Relaxed structures: La5PdCu2

One point defect at a time was put into La5PdCu2: La-on-Cu antisite; Pd vacancy; Cu-on-Pd antisite. The perfect cell has 32 atoms. Its lattice was held, and the atoms relaxed.

La5PdCu2 (Fmmm), relaxed in r2SCAN:
{"group": "Fmmm", "cell": {"a": 10.402, "b": 10.402, "c": 16.316}, "sites": [["Cu", "8g", 0.1165, 0, 0.5], ["Cu", "8h", 0, 0.1165, 0], ["La", "8e", 0.25, 0.25, 0], ["La", "16m", 0, 0.1683, 0.35], ["La", "16n", 0.1681, 0, 0.15], ["Pd", "8f", 0.25, 0.25, 0.25]]}

A neutral La-on-Cu antisite in La5PdCu2 (Fmmm), 32-atom cell, relaxed in r2SCAN (doubtful: the result may have an error that comes from the set-up or the analysis):
{"group": "Amm2", "cell": {"a": 10.402, "b": 16.316, "c": 10.402}, "sites": [["Cu", "2a", 0, 0, 0.1046], ["Cu", "2b", 0.5, 0, 0.6545], ["Cu", "2b", 0.5, 0, 0.8815], ["Cu", "4c", 0.1171, 0, 0.7358], ["Cu", "4c", 0.3835, 0, 0.2409], ["La", "2a", 0, 0, 0.3693], ["La", "4c", 0.2466, 0, 0.9805], ["La", "4c", 0.2838, 0, 0.4942], ["La", "4d", 0, 0.1439, 0.5848], ["La", "4d", 0, 0.1522, 0.9283], ["La", "4e", 0.5, 0.1466, 0.0893], ["La", "4e", 0.5, 0.1593, 0.4268], ["La", "8f", 0.1801, 0.1521, 0.2484], ["La", "8f", 0.3295, 0.1485, 0.7556], ["Pd", "8f", 0.2525, 0.2465, 0.0033]]}

A neutral La-on-Cu antisite in La5PdCu2 (Fmmm), 32-atom cell, relaxed in PBEsol (doubtful: the result may have an error that comes from the set-up or the analysis):
{"group": "Amm2", "cell": {"a": 10.293, "b": 15.683, "c": 10.293}, "sites": [["Cu", "2a", 0, 0, 0.1058], ["Cu", "2b", 0.5, 0, 0.653], ["Cu", "2b", 0.5, 0, 0.8829], ["Cu", "4c", 0.1179, 0, 0.736], ["Cu", "4c", 0.382, 0, 0.2404], ["La", "2a", 0, 0, 0.3731], ["La", "4c", 0.2466, 0, 0.9817], ["La", "4c", 0.2789, 0, 0.4956], ["La", "4d", 0, 0.1465, 0.5859], ["La", "4d", 0, 0.1525, 0.9252], ["La", "4e", 0.5, 0.149, 0.0895], ["La", "4e", 0.5, 0.1551, 0.4264], ["La", "8f", 0.1779, 0.1518, 0.2472], ["La", "8f", 0.3304, 0.1493, 0.7562], ["Pd", "8f", 0.2525, 0.2488, 0.0026]]}

A neutral Pd vacancy in La5PdCu2 (Fmmm), 32-atom cell, relaxed in r2SCAN:
{"group": "C222", "cell": {"a": 10.402, "b": 16.316, "c": 10.402}, "sites": [["Cu", "4k", 0.25, 0.25, 0.133], ["Cu", "4k", 0.25, 0.25, 0.3665], ["Cu", "8l", 0.1335, 0.2519, 0.7516], ["La", "4g", 0, 0.2656, 0], ["La", "4h", 0, 0.2516, 0.5], ["La", "8l", 0.0812, 0.1029, 0.25], ["La", "8l", 0.0865, 0.4027, 0.2512], ["La", "8l", 0.2438, 0.1006, 0.919], ["La", "8l", 0.2457, 0.0996, 0.585], ["Pd", "2b", 0, 0.5, 0], ["Pd", "2c", 0, 0.5, 0.5], ["Pd", "2d", 0, 0, 0.5]]}

A neutral Pd vacancy in La5PdCu2 (Fmmm), 32-atom cell, relaxed in PBEsol:
{"group": "C222", "cell": {"a": 10.293, "b": 15.683, "c": 10.293}, "sites": [["Cu", "4k", 0.25, 0.25, 0.1305], ["Cu", "4k", 0.25, 0.25, 0.3678], ["Cu", "8l", 0.132, 0.2529, 0.7524], ["La", "4g", 0, 0.2697, 0], ["La", "4h", 0, 0.2558, 0.5], ["La", "8l", 0.0816, 0.1035, 0.2493], ["La", "8l", 0.0872, 0.4042, 0.2505], ["La", "8l", 0.2402, 0.0988, 0.918], ["La", "8l", 0.2433, 0.0992, 0.5858], ["Pd", "2b", 0, 0.5, 0], ["Pd", "2c", 0, 0.5, 0.5], ["Pd", "2d", 0, 0, 0.5]]}

A neutral Cu-on-Pd antisite in La5PdCu2 (Fmmm), 32-atom cell, relaxed in r2SCAN:
{"group": "C222", "cell": {"a": 10.402, "b": 16.316, "c": 10.402}, "sites": [["Cu", "2a", 0, 0, 0], ["Cu", "4k", 0.25, 0.25, 0.1336], ["Cu", "4k", 0.25, 0.25, 0.3666], ["Cu", "8l", 0.1336, 0.2511, 0.7498], ["La", "4g", 0, 0.2589, 0], ["La", "4h", 0, 0.2476, 0.5], ["La", "8l", 0.0803, 0.1012, 0.2492], ["La", "8l", 0.0836, 0.401, 0.251], ["La", "8l", 0.2475, 0.1001, 0.9188], ["La", "8l", 0.2492, 0.0997, 0.5823], ["Pd", "2b", 0, 0.5, 0], ["Pd", "2c", 0, 0.5, 0.5], ["Pd", "2d", 0, 0, 0.5]]}

A neutral Cu-on-Pd antisite in La5PdCu2 (Fmmm), 32-atom cell, relaxed in PBEsol:
{"group": "C222", "cell": {"a": 10.293, "b": 15.683, "c": 10.293}, "sites": [["Cu", "2a", 0, 0, 0], ["Cu", "4k", 0.25, 0.25, 0.1315], ["Cu", "4k", 0.25, 0.25, 0.3674], ["Cu", "8l", 0.1322, 0.2513, 0.75], ["La", "4g", 0, 0.2614, 0], ["La", "4h", 0, 0.2472, 0.5], ["La", "8l", 0.0809, 0.1004, 0.2487], ["La", "8l", 0.0843, 0.4015, 0.2509], ["La", "8l", 0.2464, 0.099, 0.9177], ["La", "8l", 0.2493, 0.0994, 0.5827], ["Pd", "2b", 0, 0.5, 0], ["Pd", "2c", 0, 0.5, 0.5], ["Pd", "2d", 0, 0, 0.5]]}
